Relaxed structures: Bi3SbSe2Te4

One point defect at a time was put into Bi3SbSe2Te4: Se vacancy (site 1 of 2); Se vacancy (site 2 of 2). The perfect cell has 30 atoms. Its lattice was held, and the atoms relaxed.

Bi3SbSe2Te4 (Cm), relaxed in r2SCAN+D3(BJ) (VASP):
{"group": "Cm", "cell": {"a": 7.42, "b": 4.287, "c": 20.431, "beta": 96.96}, "sites": [["Bi", "2a", 0.2055, 0.5, 0.1142], ["Bi", "2a", 0.2955, 0.5, 0.3888], ["Bi", "2a", 0.3032, 0, 0.9079], ["Sb", "2a", 0.1958, 0, 0.5896], ["Se", "2a", 0.1049, 0, 0.3163], ["Se", "2a", 0.3961, 0, 0.1863], ["Te", "2a", 0.0042, 0, 0.0109], ["Te", "2a", 0.1072, 0.5, 0.8205], ["Te", "2a", 0.3906, 0.5, 0.6732], ["Te", "2a", 0.497, 0, 0.4923]]}

A neutral Se vacancy (site 1 of 2) in Bi3SbSe2Te4 (Cm), 30-atom cell, relaxed in r2SCAN+D3(BJ) (VASP):
29
Lattice="-0.0022 7.4237 0.0002 6.428 -3.7138 0.0002 -2.1429 -1.2372 -20.2807" pbc="T T T"
Te 2.143 -1.247 -20.01
Te -0.009 2.479 -20.01
Te 4.279 2.47 -19.966
Bi -0.014 -0.008 -17.9
Bi 4.281 0.006 -17.887
Bi 2.146 3.705 -17.887
Se 4.285 -2.52 -16.42
Se 2.17 1.253 -16.418
Se -0.04 4.971 -16.42
Se 2.147 -1.24 -13.813
Se 0 2.48 -13.813
Bi 4.288 0.11 -12.461
Bi 2.239 3.659 -12.461
Bi -0.093 -0.054 -12.448
Te 4.286 -2.48 -10.385
Te 2.151 1.242 -10.382
Te -0.005 4.952 -10.385
Sb 4.284 2.474 -8.528
Sb 2.146 -1.234 -8.348
Sb 0.004 2.476 -8.348
Te 0.032 0.019 -6.707
Te 4.287 -0.029 -6.717
Te 2.119 3.727 -6.717
Te 4.279 -2.481 -3.583
Te 2.144 1.238 -3.607
Te -0.009 4.946 -3.583
Bi 2.148 -1.241 -1.818
Bi -0.001 2.481 -1.818
Bi 4.265 2.463 -1.808

A neutral Se vacancy (site 1 of 2) in Bi3SbSe2Te4 (Cm), 30-atom cell, relaxed in PBE+D3(BJ) (VASP):
29
Lattice="0.0025 7.4111 -0.0009 6.4194 -3.7034 -0.0009 -2.1365 -1.2335 -19.6605" pbc="T T T"
Te 2.149 -1.242 -19.436
Te -0.001 2.482 -19.436
Te 4.278 2.47 -19.402
Bi -0.008 -0.005 -17.337
Bi 4.282 0.004 -17.319
Bi 2.145 3.707 -17.319
Se 4.285 -2.515 -15.827
Se 2.17 1.253 -15.827
Se -0.035 4.968 -15.827
Se 2.152 -1.236 -13.477
Se 0.006 2.482 -13.477
Bi -0.106 -0.061 -12.093
Bi 4.285 0.136 -12.105
Bi 2.261 3.643 -12.105
Te 4.283 -2.439 -10.035
Te 2.124 1.226 -10.029
Te 0.03 4.929 -10.035
Sb 4.283 2.473 -8.164
Sb 2.148 -1.231 -8.019
Sb 0.007 2.476 -8.019
Te 4.283 0.005 -6.358
Te 2.146 3.707 -6.358
Te 0.009 0.005 -6.347
Te 2.136 1.233 -3.687
Te 4.278 -2.469 -3.641
Te 0.001 4.939 -3.641
Bi 4.262 2.461 -1.851
Bi 2.143 -1.233 -1.849
Bi 0.004 2.472 -1.849

A neutral Se vacancy (site 2 of 2) in Bi3SbSe2Te4 (Cm), 30-atom cell, relaxed in r2SCAN+D3(BJ) (VASP):
29
Lattice="-0.0022 7.4237 0.0002 6.428 -3.7138 0.0002 -2.1429 -1.2372 -20.2807" pbc="T T T"
Te 2.137 -1.259 -19.971
Te -0.022 2.48 -19.971
Te 4.292 2.478 -19.985
Bi 4.197 0.045 -17.906
Bi 0.107 0.062 -17.903
Bi 2.138 3.612 -17.906
Se 4.282 -2.472 -16.545
Se 0 4.945 -16.545
Se 2.141 -1.194 -13.942
Se 0.036 2.451 -13.942
Se 4.249 2.453 -13.944
Bi 0.016 0.009 -12.458
Bi 4.273 0.006 -12.467
Bi 2.142 3.698 -12.467
Te 2.143 1.237 -10.386
Te 4.283 -2.471 -10.338
Te 0.002 4.944 -10.338
Sb 2.143 -1.252 -8.37
Sb -0.013 2.482 -8.37
Sb 4.303 2.484 -8.367
Te -0.002 -0.001 -6.653
Te 4.291 -0.003 -6.675
Te 2.143 3.718 -6.675
Te 4.281 -2.484 -3.571
Te 2.136 1.233 -3.579
Te -0.011 4.95 -3.571
Bi 2.136 -1.238 -1.842
Bi -0.004 2.469 -1.842
Bi 4.289 2.477 -1.716

A neutral Se vacancy (site 2 of 2) in Bi3SbSe2Te4 (Cm), 30-atom cell, relaxed in PBE+D3(BJ) (VASP):
29
Lattice="0.0025 7.4111 -0.0009 6.4194 -3.7034 -0.0009 -2.1365 -1.2335 -19.6605" pbc="T T T"
Te 2.141 -1.278 -19.387
Te -2.103 -1.214 -19.397
Te -0.036 2.493 -19.387
Bi 0.114 0.066 -17.332
Bi 4.171 0.069 -17.323
Bi 2.146 3.578 -17.323
Se 4.275 -2.462 -15.949
Se 0.005 4.933 -15.949
Se 2.14 -1.184 -13.605
Se 0.045 2.445 -13.605
Se 4.255 2.457 -13.606
Bi 0.015 0.009 -12.088
Bi 4.282 0.005 -12.109
Bi 2.145 3.706 -12.109
Te 4.276 -2.46 -9.985
Te 2.15 1.241 -10.02
Te 0.007 4.933 -9.985
Sb 2.142 -1.24 -8.034
Sb -0.003 2.475 -8.034
Sb 4.3 2.482 -8.023
Te 0.01 0.006 -6.277
Te 4.284 -0.003 -6.32
Te 2.139 3.711 -6.32
Te 4.28 -2.49 -3.626
Te 2.15 1.241 -3.638
Te -0.016 4.951 -3.626
Bi 2.137 -1.236 -1.872
Bi -0.002 2.468 -1.872
Bi 4.282 2.472 -1.742
